Relaxed structures: WMoSe2Te2

The amount of P in WMoSe2Te2 was varied, by putting it in place of one Se atom in cells of 24 and 12 atoms. In each cell the atoms and the lattice relaxed.

WMoSe2Te2 (P-6m2), relaxed in r2SCAN+rVV10 (VASP):
{"group": "P-6m2", "cell": {"a": 3.413, "c": 13.729}, "sites": [["Mo", "1b", 0, 0, 0.5], ["Se", "2g", 0, 0, 0.1184], ["Te", "2i", "2/3", "1/3", 0.3655], ["W", "1e", "2/3", "1/3", 0]]}

P substituting for Se in WMoSe2Te2 (P-6m2), 12.5% P, spin-polarized, relaxed in rev-vdW-DF2 (VASP):
{"group": "P3m1", "cell": {"a": 6.827, "c": 13.396}, "sites": [["Mo", "1a", 0, 0, 0.5019], ["Mo", "3d", 0.5008, 0.0016, 0.5025], ["P", "1a", 0, 0, 0.8849], ["Se", "1a", 0, 0, 0.1224], ["Se", "3d", 0.0016, 0.5008, 0.119], ["Se", "3d", 0.5005, 0.0009, 0.8745], ["Te", "1b", "1/3", "2/3", 0.3638], ["Te", "1b", "1/3", "2/3", 0.6404], ["Te", "3d", 0.3317, 0.1659, 0.6418], ["Te", "3d", 0.3336, 0.1668, 0.3628], ["W", "1b", "1/3", "2/3", 0.9961], ["W", "3d", 0.3279, 0.164, 0.9963]]}

P substituting for Se in WMoSe2Te2 (P-6m2), 25% P, relaxed in rev-vdW-DF2 (VASP):
12
Lattice="3.4034 0 0 -1.7017 2.9474 0 0 0 26.7423" pbc="T T T"
W 0 0 0.036
Se 0 1.965 1.688
Te 0 0 4.995
Mo 0 1.965 6.864
Te 0 0 8.749
P 0 1.965 11.726
W 0 0 13.173
Se 0 1.965 14.868
Te 0 0 18.08
Mo 0 1.965 19.955
Te 0 0 21.822
Se 0 1.965 25.126
